Ca2CdZnTe4 (I-4)

Ca2CdZnTe4 was built from Mg2CdZnTe4 (I-4; itself made from CdTe by substitution) by replacing Mg by Ca.

How was it computed?
r2SCAN: meta-GGA DFT (our DFT code), gave the structure
HSE06: hybrid DFT (VASP), at the r2SCAN geometry

Computing times, on virtual CPUs of a shared AMD EPYC server
Method | k-points | One run
r2SCAN (our DFT code) | 5×5×5 | 96 s on 1 CPU
r2SCAN+D4 (our DFT code) | 5×5×5 | 54 s on 1 CPU
mTASK (VASP) | 5×5×5 | not given
HSE06 (VASP) | 3×3×3 | not given
DD-RSH-CAM (VASP) | 3×3×3 | not given
One run is the wall time to compute the 8-atom cell from scratch, at fixed geometry with those k-points, plus any analysis of its bands, orbitals and charges, which differs between methods. One run of DD-RSH-CAM (VASP) leaves out the run for its permittivity.

Spin-orbit coupling is left out of the properties listed below, though the crystal holds Te. For the thermal conductivity, force constants were fitted to randomly displaced supercells, with k-meshes of their own, for the phonons' Boltzmann equation with three-phonon, four-phonon and isotope scattering. The crystal is perfect, ordered and at its 0 K volume, and conduction and scattering by electrons are left out. With r2SCAN or PBEsol, half of about 90 measured crystals came within a fifth and nine in ten within a factor of 2, not counting the softest and most anharmonic, for which no value is given. Heat that tunnels between modes is added, by Wigner's formula. A random alloy can conduct several times less than an ordered one, and tens of times less if its masses differ widely. A learned potential lacks long-range dipole forces, and is typically 10 to 25% from DFT.

Where are the atoms?
data_Ca2CdZnTe4
_symmetry_space_group_name_H-M 'I-4'
_symmetry_Int_Tables_number 82
_cell_length_a 6.891
_cell_length_b 6.891
_cell_length_c 12.647
_cell_angle_alpha 90
_cell_angle_beta 90
_cell_angle_gamma 90
loop_
_atom_site_label
_atom_site_fract_x
_atom_site_fract_y
_atom_site_fract_z
Ca1 0 0 0.5
Ca2 0.5 0 0.25
Zn1 0 0 0
Cd1 0 0.5 0.25
Te1 0.2616 0.2877 0.3807

What is known of its stability?
At 0 K, r2SCAN finds no imaginary vibration at the zone centre, though PBEsol in our DFT code finds a vibration that is very soft or unstable.

What does the calculation predict?
Property | Method and value
Band gap (eV) | r2SCAN gives 2.50, HSE06 gives 2.81
Formation energy (eV/atom) | r2SCAN gives −1.067
Volume per atom (Å³) | r2SCAN gives 37.53
Mean lattice thermal conductivity at 300 K (W/(m K)) | r2SCAN gives 1.27

In r2SCAN the gap is direct; the valence edge is mainly Te p; the conduction edge is mainly Ca s and Te s. The machine-learned potential PET-OMAD-S disagrees on the mean lattice thermal conductivity at 300 K, giving 0.61 W/(m K). mTASK in the program VASP disagrees on the band gap, giving 3.76 eV.